Computed properties of AsBi3 (Cm)

AsBi3 was derived from AsP3 (Cm; itself made from P by substitution) by replacing P by Bi.

How was it computed?
rVV10: plane-wave DFT, gave the structure
r2SCAN: meta-GGA DFT, at the rVV10 geometry

Computing times, on virtual CPUs of a shared Intel Xeon (Granite Rapids) server
Method | k-points | One run
rVV10 | 10×10×8 | 4.5 min on 2 CPUs
r2SCAN | 10×10×8 | 4.8 min on 1 CPU
HSE03 | 6×6×4 | 7.1 min on 2 CPUs
One run is the wall time to compute the 4-atom cell from scratch, at fixed geometry with those k-points, plus any analysis of its bands, orbitals and charges, which differs between methods.

The cell's proportions changed by 24% as it relaxed. A machine-learned potential finds that this structure, once disturbed, distorts and gains at least 8 meV per atom. The density of states is a broadened average over interpolated bands, and can be 20% or more from the value at the Fermi level itself. The Fermi velocity is from interpolated bands, which at times puts it 10 to 20% too low. The geometry comes from the rVV10 functional, which tends to make lattice constants too large, by up to about 3%.

What does the calculation predict?
Property | rVV10 | r2SCAN
Formation energy (eV/atom) | 0.064 | n/a
Volume per atom (Å³) | 33.18 | n/a
Density of states at E_F (states/eV per atom) | 0.27 | 0.23
Highest phonon at Γ (cm⁻¹) | 145 | n/a
Mean Fermi velocity (10⁵ m/s) | 7.1 | 7.7

It has no band gap in rVV10, and the states at the Fermi level are mainly Bi p.

What is known of its stability?
At 0 K, rVV10 finds no imaginary vibration at the zone centre. In rVV10 it is unstable against its elements.

Where are the atoms?
The crystal is monoclinic (Cm). Its primitive cell in extended XYZ format, in Å:
4
Lattice="6.3262 -2.22 0.5838 6.3262 2.22 0.5838 0.4473 0 4.7666" pbc="T T T"
Bi 8.481 0 5.076
Bi 4.842 0 0.965
Bi 1.54 0 2.414
As 11.336 0 3.413